Relaxed structures: CaZnSi

In CaZnSi, a fraction x of the Zn atoms was replaced by Cd. Every composition used one cell of 12 atoms with 4 of these sites, and the atoms and the lattice relaxed.

CaZnSi (Cmcm), relaxed in r2SCAN (our DFT code):
{"group": "Cmcm", "cell": {"a": 4.191, "b": 7.265, "c": 8.295}, "sites": [["Ca", "4a", 0, 0, 0], ["Si", "4c", 0, 0.3335, 0.75], ["Zn", "4c", 0, 0.3335, 0.25]]}

CaZnSi (Cmcm), relaxed in PBEsol (our DFT code):
{"group": "Cmcm", "cell": {"a": 4.178, "b": 7.242, "c": 8.08}, "sites": [["Ca", "4a", 0, 0, 0], ["Si", "4c", 0, 0.3335, 0.75], ["Zn", "4c", 0, 0.3336, 0.25]]}

CaZnSi (Cmcm), relaxed in SG4 (VASP):
{"group": "Cmcm", "cell": {"a": 4.192, "b": 7.264, "c": 8.022}, "sites": [["Ca", "4a", 0, 0, 0], ["Si", "4c", 0, 0.3334, 0.75], ["Zn", "4c", 0, 0.3336, 0.25]]}

CaZnSi (Cmcm), relaxed in r2SCAN+D4 (our DFT code):
{"group": "Cmcm", "cell": {"a": 4.183, "b": 7.25, "c": 8.234}, "sites": [["Ca", "4a", 0, 0, 0], ["Si", "4c", 0, 0.3335, 0.75], ["Zn", "4c", 0, 0.3335, 0.25]]}

CaZnSi (Cmcm), relaxed in HSE06 (our DFT code):
{"group": "Cmcm", "cell": {"a": 4.238, "b": 7.339, "c": 8.249}, "sites": [["Ca", "4a", 0, 0, 0], ["Si", "4c", 0, 0.3333, 0.75], ["Zn", "4c", 0, 0.3334, 0.25]]}

Ca4Zn3CdSi4 (Imm2), relaxed in PBEsol (our DFT code):
{"group": "Imm2", "cell": {"a": 4.246, "b": 16.049, "c": 7.379}, "sites": [["Ca", "4d", 0, 0.1267, 0.9943], ["Ca", "4d", 0, 0.3738, 0.0046], ["Cd", "2b", 0, 0.5, 0.6656], ["Si", "2a", 0, 0, 0.3482], ["Si", "2b", 0, 0.5, 0.3223], ["Si", "4d", 0, 0.253, 0.666], ["Zn", "2a", 0, 0, 0.6685], ["Zn", "4d", 0, 0.2481, 0.3329]]}

Ca2ZnCdSi2 (C2/m), relaxed in PBEsol (our DFT code):
{"group": "C2/m", "cell": {"a": 17.593, "b": 4.312, "c": 7.51, "beta": 115.24}, "sites": [["Ca", "2a", 0, 0, 0], ["Ca", "2d", 0, 0.5, 0.5], ["Ca", "4i", 0.2493, 0, 0.2616], ["Cd", "4i", 0.1285, 0, 0.7954], ["Si", "4i", 0.121, 0, 0.4444], ["Si", "4i", 0.1292, 0.5, 0.9778], ["Zn", "4i", 0.1224, 0.5, 0.2908]]}

Ca2ZnCdSi2 (C2/m), relaxed in SG4 (VASP):
{"group": "C2/m", "cell": {"a": 17.465, "b": 4.329, "c": 7.537, "beta": 115.55}, "sites": [["Ca", "2a", 0, 0, 0], ["Ca", "2d", 0, 0.5, 0.5], ["Ca", "4i", 0.2492, 0, 0.2629], ["Cd", "4i", 0.1294, 0, 0.7963], ["Si", "4i", 0.1207, 0, 0.4442], ["Si", "4i", 0.1295, 0.5, 0.978], ["Zn", "4i", 0.1217, 0.5, 0.29]]}

Ca2ZnCdSi2 (C2/m), relaxed in r2SCAN+D4 (our DFT code):
{"group": "C2/m", "cell": {"a": 17.935, "b": 4.317, "c": 7.519, "beta": 114.76}, "sites": [["Ca", "2a", 0, 0, 0], ["Ca", "2d", 0, 0.5, 0.5], ["Ca", "4i", 0.2492, 0, 0.2601], ["Cd", "4i", 0.1276, 0, 0.7947], ["Si", "4i", 0.1217, 0, 0.4449], ["Si", "4i", 0.1284, 0.5, 0.9773], ["Zn", "4i", 0.1229, 0.5, 0.2914]]}

Ca2ZnCdSi2 (C2/m), relaxed in HSE06 (our DFT code):
{"group": "C2/m", "cell": {"a": 18.055, "b": 4.361, "c": 7.585, "beta": 114.82}, "sites": [["Ca", "2a", 0, 0, 0], ["Ca", "2d", 0, 0.5, 0.5], ["Ca", "4i", 0.2487, 0, 0.2378], ["Cd", "4i", 0.1279, 0, 0.4607], ["Si", "4i", 0.1221, 0, 0.7979], ["Si", "4i", 0.1279, 0.5, 0.2806], ["Zn", "4i", 0.1227, 0.5, 0.9546]]}

Ca4ZnCd3Si4 (Imm2), unstable to distortion according to a learned potential, relaxed in PBEsol (our DFT code):
{"group": "Imm2", "cell": {"a": 4.394, "b": 15.761, "c": 7.625}, "sites": [["Ca", "4d", 0, 0.1235, 0.9933], ["Ca", "4d", 0, 0.3756, 0.0081], ["Cd", "2a", 0, 0, 0.3328], ["Cd", "4d", 0, 0.2545, 0.6669], ["Si", "2a", 0, 0, 0.6774], ["Si", "2b", 0, 0.5, 0.6517], ["Si", "4d", 0, 0.2425, 0.3343], ["Zn", "2b", 0, 0.5, 0.3328]]}

CaCdSi (Cmcm), relaxed in r2SCAN (our DFT code):
{"group": "Cmcm", "cell": {"a": 4.484, "b": 7.759, "c": 8.107}, "sites": [["Ca", "4a", 0, 0, 0], ["Cd", "4c", 0, 0.3335, 0.25], ["Si", "4c", 0, 0.3332, 0.75]]}

CaCdSi (Cmcm), relaxed in PBEsol (our DFT code):
{"group": "Cmcm", "cell": {"a": 4.48, "b": 7.743, "c": 7.759}, "sites": [["Ca", "4a", 0, 0, 0], ["Cd", "4c", 0, 0.3335, 0.25], ["Si", "4c", 0, 0.333, 0.75]]}

CaCdSi (Cmcm), relaxed in SG4 (VASP):
{"group": "Cmcm", "cell": {"a": 4.501, "b": 7.773, "c": 7.664}, "sites": [["Ca", "4a", 0, 0, 0], ["Cd", "4c", 0, 0.3336, 0.25], ["Si", "4c", 0, 0.3328, 0.75]]}

CaCdSi (Cmcm), relaxed in r2SCAN+D4 (our DFT code):
{"group": "Cmcm", "cell": {"a": 4.474, "b": 7.743, "c": 8.031}, "sites": [["Ca", "4a", 0, 0, 0], ["Cd", "4c", 0, 0.3334, 0.25], ["Si", "4c", 0, 0.3332, 0.75]]}
